Relaxed structures: Sn2AsI

Films of Sn2AsI with (11-20) faces were cut to different thicknesses. Each has the bulk's composition, and bare surfaces. Indices refer to the conventional cell of the ordered crystal (R-3m). The in-plane lattice was held at the bulk's, and all atoms relaxed.

The (11-20) surface of Sn2AsI (R-3m), 4.2 Å film, relaxed in LDA (Quantum ESPRESSO):
8
Lattice="7.7841 0.0014 0 -2.307 6.9658 0 0 0 15.1227" pbc="T T F"
Sn 6.229 3.761 6.377
Sn 1.978 6.47 6.377
I 1.365 1.632 6.654
As 4.103 5.116 7.405
As 5.257 1.633 7.718
I 0.211 5.115 8.469
Sn 7.382 0.278 8.746
Sn 3.131 2.987 8.746

The (11-20) surface of Sn2AsI (R-3m), 6.4 Å film, relaxed in LDA (Quantum ESPRESSO):
12
Lattice="7.7841 0.0014 0 -2.307 6.9658 0 0 0 17.2453" pbc="T T F"
I 1.365 1.632 6.509
Sn 6.181 3.338 6.626
As 4.103 5.116 6.637
Sn 2.025 6.893 6.626
As 5.257 1.633 8.623
Sn 3.073 3.477 8.623
I 0.211 5.115 8.623
Sn 5.134 6.755 8.623
Sn 6.181 3.338 10.62
As 4.103 5.116 10.609
Sn 2.025 6.893 10.62
I 1.365 1.632 10.737

The (11-20) surface of Sn2AsI (R-3m), 8.5 Å film, relaxed in LDA (Quantum ESPRESSO):
16
Lattice="7.7841 0.0014 0 -2.307 6.9658 0 0 0 19.368" pbc="T T F"
I 1.365 1.632 6.515
As 4.103 5.116 6.502
Sn 6.237 3.352 6.712
Sn 1.969 6.879 6.712
Sn 3.1 3.491 8.43
Sn 5.106 6.74 8.43
I 0.211 5.115 8.534
As 5.257 1.633 8.629
As 4.103 5.116 10.739
I 1.365 1.632 10.834
Sn 4.254 0.008 10.938
Sn 6.26 3.257 10.938
Sn 3.123 3.397 12.656
Sn 5.084 6.835 12.656
As 5.257 1.633 12.866
I 0.211 5.115 12.853
